Monoclinic Ni2CuTeS5 from first principles

This crystal was derived from Ni2CuSe6 (C2/m) by replacing Se by Te, then replacing 83.3% of the Te by S in an ordered pattern.

r2SCAN+D3(BJ): meta-GGA DFT (our DFT code), gave the structure
HSE06+D3(BJ): hybrid DFT (our DFT code), relaxed for itself
rVV10: plane-wave DFT (our DFT code), relaxed for itself

Computing times, on virtual CPUs of a shared AMD EPYC server
Method | k-points | One run
r2SCAN+D3(BJ) (our DFT code) | 9×9×4 | 2.6 min on 1 CPU
r2SCAN+D3(BJ) (GPAW) | 9×9×4 | not given
rVV10 (our DFT code) | 9×9×4 | 1.8 min on 1 CPU
r2SCAN+rVV10 (our DFT code) | 9×9×4 | 1.7 min on 1 CPU
HISS+SOC (our DFT code) | 9×9×4 | 7.6 min on 16 CPUs
HSE06+D3(BJ) (our DFT code) | 9×9×4 | 3 min on 8 CPUs
PBEsol+DMFT (w2dynamics) | 10×10×4 | not given
One run is the wall time to compute the 9-atom cell from scratch, at fixed geometry with those k-points, plus any analysis of its bands, orbitals and charges, which differs between methods. DMFT's k-points and times are for primitive cells, which can have fewer atoms, and one run covers its bands and all the iterations of its loop.

The properties listed below are for a state with no moment on Ni. The formation energy's elemental references include the S8 molecule. HSE06+D3(BJ) (our DFT code): In tests on layered crystals, this functional made a layer's own lattice about 1% too small, and put the layers about 3% too close. HSE06+D3(BJ) tends to make a metal's bands too wide and its moments too large, so a GGA is often nearer to measurement. The density of states is a broadened average over interpolated bands, and can be 20% or more from the value at the Fermi level itself. The k-mesh alone can make changes of about 3% in the density of states, so its trend here is hardly resolved.

Property | r2SCAN+D3(BJ) | HSE06+D3(BJ) | rVV10
Formation energy (eV/atom) | −0.249 | −0.217 | −0.226
Volume per atom (Å³) | 16.57 | 15.67 | 17.65
Density of states within 0.4 eV of E_F (states/eV per atom) | 0.52 | 0.37 | 0.61

It has no band gap in r2SCAN+D3(BJ). It has none in HISS+SOC or HSE06+D3(BJ) either. Dynamical mean-field theory (PBEsol+DMFT in w2dynamics; U = 9.4 eV and J = 0.98 eV on Cu d; U = 8.5 eV and J = 0.93 eV on Ni d; a static U of 3 eV on S p and 2 eV on Te p) describes the paramagnet at 600 K. Such results depend on U and J, and some true Mott insulators stay metals. The paramagnet is a Fermi liquid. It has a mass enhancement of 1.1 and no large unscreened d moment.

The crystal is monoclinic (Cm). Its primitive cell in JSON:
{"lattice_angstrom": [[-1.7319, 5.6001, 0.1448], [1.7319, 5.6001, 0.1448], [0.0, -0.7045, -7.7084]], "species": ["Ni", "Ni", "Cu", "Te", "S", "S", "S", "S", "S"], "fractional": [[0.3358, 0.3358, 0.6749], [0.6643, 0.6643, 0.3159], [0.0074, 0.0074, 0.0024], [0.1195, 0.1195, 0.5482], [0.8445, 0.8445, 0.4822], [0.1992, 0.1992, 0.1435], [0.8164, 0.8164, 0.8596], [0.4781, 0.4781, 0.1935], [0.5347, 0.5347, 0.7799]]}